Crystal record: Al12Sb3PAs8 (Cm)

This crystal was modelled from Al3PAs2 (Imm2; itself made from AlAs by substitution) by replacing 75% of the P by Sb in an ordered pattern.

We optimised the atoms and lattice with plane-wave PBE in VASP, keeping the symmetry. We then ran the hybrid HSE03 (VASP) on the result.

Computing times, on virtual CPUs of a shared server
Method | k-points | One run
PBE (VASP) | 3×2×2 | 2.8 min on 1 CPU
r2SCAN (VASP) | 3×2×2 | 6.1 min on 1 CPU
HSE03 (VASP) | 2×1×1 | 3.2 min on 1 CPU
One run is the wall time to compute the 24-atom cell from scratch, at fixed geometry with those k-points, plus any analysis of its bands, orbitals and charges, which differs between methods.

The HSE03 k-mesh misses a band edge, which was reached by a step of 0.54 eV along the PBE bands. The formation energy's elemental references include orthorhombic P.

Monoclinic, Cm (No. 8), with a = 13.682 Å, b = 12.391 Å, c = 7.139 Å, β = 100.1°
Al 4b (0.0034, 0.1751, 0.009), 4b (0.2475, 0.3388, 0.247), 4b (0.0018, 0.3223, 0.509), 4b (0.2548, 0.1763, 0.757), 2a (0.9920, 0, 0.481), 2a (0.7376, 0, 0.757), 2a (0.5092, 0, 0.988), 2a (0.2459, 0, 0.228)
Sb 2a (0.1880, 0, 0.563), 2a (0.9341, 0, 0.815), 2a (0.4416, 0, 0.312)
P 2a (0.6875, 0, 0.064)
As 4b (0.4336, 0.3333, 0.308), 4b (0.1870, 0.3349, 0.562), 4b (0.4407, 0.1662, 0.816), 4b (0.1882, 0.1730, 0.062)

Method | Band gap (eV) | Formation energy (eV/atom) | Volume per atom (Å³)
PBE | 1.27 | −0.396 | 24.83
HSE03 | 1.82 | n/a | n/a

In PBE the gap is indirect; the valence edge is mainly As p and Sb p; the conduction edge is mainly Al p and As s.

At 0 K, the machine-learned potential PET-MAD-S 1.6 finds no imaginary vibration in a supercell of 48 atoms. Its PBE energy of mixing from Al3PAs2 and Al3SbAs2 in the Imm2 structure is +6 meV/atom.